V5NiGe4 (Pm)

V5NiGe4 was modelled from Co5NiGe4 (Pm; itself made from Co3Ge2 by substitution) by replacing Co by V.

We optimised the atoms and lattice with plane-wave PBEsol in our DFT code, keeping the symmetry. We then ran r2SCAN (VASP) on the result. For comparison we relaxed it with the hybrid HSE06 (our DFT code).

Computing times, on virtual CPUs of a shared AMD EPYC server
Method | k-points | One run
PBEsol (our DFT code) | 7×9×5 | 84 s on 1 CPU
r2SCAN (VASP) | 7×9×5 | not given
HSE06 (our DFT code) | 7×9×5 | 95 s on 8 CPUs
One run is the wall time to compute the 10-atom cell from scratch, at fixed geometry with those k-points, plus any analysis of its bands, orbitals and charges, which differs between methods.

The properties listed below are for a state with no moment on Ni. HSE06 tends to make a metal's bands too wide and its moments too large, so a GGA is often nearer to measurement. The density of states is a broadened average over interpolated bands, and can be 20% or more from the value at the Fermi level itself.

The crystal is monoclinic (Pm). Its primitive cell in POSCAR format:
V5NiGe4
1.0
4.9683 0 -0.0504
0 4.1632 0
-0.0725 0 7.1408
V Ni Ge
5 1 4
Direct
0.7352 0.5 0.8369
0.529 0 0.999
0.7402 0 0.3197
0.2698 0 0.343
0.4854 0.5 0.5031
0.2223 0.5 0.8351
0.0235 0 0.0004
0.5226 0 0.6674
0.9904 0.5 0.5015
0.4815 0.5 0.1605

Method | Formation energy (eV/atom) | Volume per atom (Å³) | Density of states at E_F (states/eV per atom)
PBEsol | −0.149 | 14.77 | 0.75
HSE06 | −0.189 | 14.95 | 0.34
r2SCAN | n/a | n/a | 0.63

It has no band gap in PBEsol, and the states at the Fermi level are mainly V d. It has none in HSE06 either. The machine-learned potential SevenNet-l3i5 has no result, as it relaxes the crystal to another structure.